Relaxed structures: PdN6H12O4

Biaxial strain was applied to PdN6H12O4 in the (001) plane. Positive strain is tensile. The atoms and the rest of the lattice relaxed, so that the only stress is the imposed one.

PdN6H12O4 (C2/m), relaxed in rev-vdW-DF2 (VASP):
{"group": "C2/m", "cell": {"a": 10.315, "b": 7.054, "c": 5.973, "beta": 112.84}, "sites": [["H", "8j", 0.0138, 0.3301, 0.7282], ["H", "8j", 0.1099, 0.188, 0.4624], ["H", "8j", 0.1472, 0.3283, 0.2699], ["N", "4i", 0.1888, 0, 0.9845], ["N", "8j", 0.071, 0.2456, 0.2915], ["O", "4i", 0.1997, 0, 0.7794], ["O", "4i", 0.2024, 0.5, 0.823], ["Pd", "2a", 0, 0, 0]]}

PdN6H12O4 (C2/m), +1.2% biaxial strain in the (001) plane, relaxed in r2SCAN+rVV10 (VASP):
{"group": "C2/m", "cell": {"a": 10.426, "b": 7.071, "c": 5.896, "beta": 113.57}, "sites": [["H", "8j", 0.0111, 0.3352, 0.7232], ["H", "8j", 0.1105, 0.1946, 0.4701], ["H", "8j", 0.1471, 0.3324, 0.2771], ["N", "4i", 0.1866, 0, 0.9886], ["N", "8j", 0.0718, 0.2507, 0.2968], ["O", "4i", 0.197, 0, 0.7831], ["O", "4i", 0.2061, 0.5, 0.8157], ["Pd", "2a", 0, 0, 0]]}

PdN6H12O4 (C2/m), +1.2% biaxial strain in the (001) plane, relaxed in rev-vdW-DF2 (VASP):
{"group": "C2/m", "cell": {"a": 10.44, "b": 7.138, "c": 5.957, "beta": 113.17}, "sites": [["H", "8j", 0.0128, 0.3305, 0.7286], ["H", "8j", 0.1097, 0.1902, 0.4636], ["H", "8j", 0.1464, 0.3282, 0.2702], ["N", "4i", 0.1871, 0, 0.9854], ["N", "8j", 0.0709, 0.2466, 0.2915], ["O", "4i", 0.1977, 0, 0.78], ["O", "4i", 0.2051, 0.5, 0.8208], ["Pd", "2a", 0, 0, 0]]}

PdN6H12O4 (C2/m), +2.4% biaxial strain in the (001) plane, relaxed in r2SCAN+rVV10 (VASP):
{"group": "C2/m", "cell": {"a": 10.549, "b": 7.155, "c": 5.865, "beta": 114.02}, "sites": [["H", "8j", 0.0104, 0.335, 0.7238], ["H", "8j", 0.1105, 0.1964, 0.4718], ["H", "8j", 0.146, 0.3318, 0.2771], ["N", "4i", 0.1852, 0, 0.9902], ["N", "8j", 0.0715, 0.2512, 0.2966], ["O", "4i", 0.1953, 0, 0.7837], ["O", "4i", 0.2083, 0.5, 0.8118], ["Pd", "2a", 0, 0, 0]]}

PdN6H12O4 (C2/m), +2.4% biaxial strain in the (001) plane, relaxed in rev-vdW-DF2 (VASP):
{"group": "C2/m", "cell": {"a": 10.564, "b": 7.222, "c": 5.938, "beta": 113.48}, "sites": [["H", "8j", 0.0117, 0.3303, 0.728], ["H", "8j", 0.1097, 0.1917, 0.4652], ["H", "8j", 0.1455, 0.3275, 0.2707], ["N", "4i", 0.1856, 0, 0.9867], ["N", "8j", 0.0709, 0.2471, 0.2919], ["O", "4i", 0.196, 0, 0.7809], ["O", "4i", 0.2077, 0.5, 0.818], ["Pd", "2a", 0, 0, 0]]}

PdN6H12O4 (C2/m), +3.6% biaxial strain in the (001) plane, relaxed in r2SCAN+rVV10 (VASP):
{"group": "C2/m", "cell": {"a": 10.673, "b": 7.239, "c": 5.837, "beta": 114.46}, "sites": [["H", "8j", 0.0098, 0.334, 0.7239], ["H", "8j", 0.1104, 0.1972, 0.4737], ["H", "8j", 0.1448, 0.3307, 0.2776], ["N", "4i", 0.1839, 0, 0.9922], ["N", "8j", 0.0712, 0.251, 0.2968], ["O", "4i", 0.1938, 0, 0.7848], ["O", "4i", 0.2104, 0.5, 0.8074], ["Pd", "2a", 0, 0, 0]]}

PdN6H12O4 (C2/m), +3.6% biaxial strain in the (001) plane, relaxed in rev-vdW-DF2 (VASP):
{"group": "C2/m", "cell": {"a": 10.688, "b": 7.307, "c": 5.918, "beta": 113.85}, "sites": [["H", "8j", 0.0107, 0.3296, 0.7272], ["H", "8j", 0.1099, 0.1925, 0.4671], ["H", "8j", 0.1446, 0.3265, 0.2716], ["N", "4i", 0.1842, 0, 0.9885], ["N", "8j", 0.0708, 0.2471, 0.2926], ["O", "4i", 0.1945, 0, 0.7823], ["O", "4i", 0.2101, 0.5, 0.8145], ["Pd", "2a", 0, 0, 0]]}

PdN6H12O4 (C2/m), +3.6% biaxial strain in the (001) plane, other dimensions held, relaxed in r2SCAN+rVV10 (VASP):
{"group": "C2/m", "cell": {"a": 10.673, "b": 7.239, "c": 5.972, "beta": 113.68}, "sites": [["H", "8j", 0.0095, 0.3319, 0.7261], ["H", "8j", 0.1089, 0.1944, 0.465], ["H", "8j", 0.1454, 0.3288, 0.2756], ["N", "4i", 0.1824, 0, 0.9851], ["N", "8j", 0.0714, 0.249, 0.2936], ["O", "4i", 0.1911, 0, 0.7814], ["O", "4i", 0.2121, 0.5, 0.8226], ["Pd", "2a", 0, 0, 0]]}

PdN6H12O4 (C2/m), +3.6% biaxial strain in the (001) plane, other dimensions held, relaxed in rev-vdW-DF2 (VASP):
{"group": "C2/m", "cell": {"a": 10.688, "b": 7.307, "c": 6.006, "beta": 113.59}, "sites": [["H", "8j", 0.0106, 0.3288, 0.7296], ["H", "8j", 0.1088, 0.1914, 0.462], ["H", "8j", 0.1451, 0.3256, 0.271], ["N", "4i", 0.1833, 0, 0.9844], ["N", "8j", 0.0709, 0.2462, 0.2906], ["O", "4i", 0.1925, 0, 0.7805], ["O", "4i", 0.2107, 0.5, 0.8233], ["Pd", "2a", 0, 0, 0]]}
